Trigonal Na6OTe2 from first principles

This crystal was modelled from Cs6OTe2 (P-3m1) by replacing Cs by Na.

Our DFT code relaxed the cell in r2SCAN, with our DFT code's soft PAW datasets, plane waves to 500 eV, Gaussian smearing of 0.02 eV. That geometry also served for the hybrid HSE06 (our DFT code). A copy was also relaxed with PBEsol (VASP) and the machine-learned potential SevenNet-l3i5.

Computing times, on virtual CPUs of a shared AMD EPYC server
Method | k-points | One run
r2SCAN (our DFT code) | 5×5×5 | 35 s on 1 CPU
PBEsol (VASP) | 5×5×5 | not given
r2SCAN+D3(BJ)-ATM (our DFT code) | 5×5×5 | 19 s on 1 CPU
DD-RSH-CAM (our DFT code) | 3×3×3 | 63 s on 1 CPU
HSE06 (our DFT code) | 3×3×3 | 40 s on 1 CPU
SevenNet-l3i5 | n/a | under 1 s on 1 CPU
One run is the wall time to compute the 9-atom cell from scratch, at fixed geometry with those k-points, plus any analysis of its bands, orbitals and charges, which differs between methods. One run of DD-RSH-CAM (our DFT code) leaves out the run for its permittivity. Semilocal runs correct the energies, forces and stresses of HSE06 (our DFT code) for a coarse k-mesh, and a single run's time leaves them out.

Spin-orbit coupling is left out of the properties listed below, though the crystal holds Te. The HSE06 k-mesh is coarse, which can put its gap about 0.05 eV off.

The crystal is trigonal, P-3m1 (No. 164), with a = 6.813 Å, c = 5.200 Å. Its sites are O 1a (0, 0, 0); Te 2d (2/3, 1/3, 0.278); Na 6i (0.1665, 0.3329, 0.219). Na has 1 O at 2.27 and 4 Te at 3.25 to 3.42 Å.

Property | r2SCAN | HSE06 | PBEsol | SevenNet-l3i5
Band gap (eV) | 2.01 | 2.25 | 1.36 | n/a
Formation energy (eV/atom) | −1.180 | n/a | −1.005 | −1.041
Volume per atom (Å³) | 23.23 | n/a | 23.10 | 23.89
Mean static permittivity | 11.3 | n/a | 12.5 | n/a
Bulk modulus (GPa) | n/a | n/a | 26 | 24
Harmonic-mean electron mass (m_e) | 0.237 | 0.222 | 0.184 | n/a
Harmonic-mean hole mass (m_e) | n/a | 1.00 | n/a | n/a
Long-wavelength refractive index | 2.08 | n/a | 2.26 | n/a
Shear modulus (GPa) | n/a | n/a | 16 | 15

In r2SCAN the valence edge is mainly Te p; the conduction edge is mainly Na s and Te s. The hybrid DD-RSH-CAM in our DFT code disagrees on the band gap, giving 2.95 eV.

At 0 K, r2SCAN finds no imaginary vibration at the zone centre.